Relaxed structures: WMo3S8

In WMo3S8, one Mo atom in 12 (site 2 of 2) was replaced by Sb or Re. All runs used one cell of 48 atoms, in which the atoms and the lattice relaxed.

Sb substituting for Mo (site 2 of 2) in WMo3S8 (P-6m2), 1 in 12, spin-polarized, relaxed in PBE+D3(BJ) (GPAW):
{"group": "P-6m2", "cell": {"a": 6.369, "c": 24.024}, "sites": [["Mo", "2i", "2/3", "1/3", 0.2495], ["Mo", "3j", 0.0011, 0.5006, 0], ["Mo", "6n", 0.1667, 0.3334, 0.2495], ["S", "2g", 0, 0, 0.1848], ["S", "2g", 0, 0, 0.3142], ["S", "2i", "2/3", "1/3", 0.064], ["S", "2i", "2/3", "1/3", 0.4349], ["S", "6n", 0, 0.5, 0.1847], ["S", "6n", 0.1667, 0.3333, 0.4349], ["S", "6n", 0.1756, 0.3511, 0.0667], ["S", "6n", 0.5, 0, 0.3141], ["Sb", "1a", 0, 0, 0], ["W", "1b", 0, 0, 0.5], ["W", "3k", 0, 0.5, 0.5]]}

Re substituting for Mo (site 2 of 2) in WMo3S8 (P-6m2), 1 in 12, spin-polarized, relaxed in PBE+D3(BJ) (GPAW):
{"group": "P-6m2", "cell": {"a": 6.293, "c": 24.12}, "sites": [["Mo", "2i", "2/3", "1/3", 0.2492], ["Mo", "3j", 0.5016, 0.0032, 0], ["Mo", "6n", 0.1667, 0.3334, 0.2492], ["Re", "1a", 0, 0, 0], ["S", "2g", 0, 0, 0.1843], ["S", "2g", 0, 0, 0.3141], ["S", "2i", "2/3", "1/3", 0.0655], ["S", "2i", "2/3", "1/3", 0.4346], ["S", "6n", 0.0002, 0.5001, 0.1841], ["S", "6n", 0.1659, 0.3319, 0.0649], ["S", "6n", 0.1667, 0.3333, 0.4346], ["S", "6n", 0.5, 0, 0.3141], ["W", "1b", 0, 0, 0.5], ["W", "3k", 0, 0.5, 0.5]]}
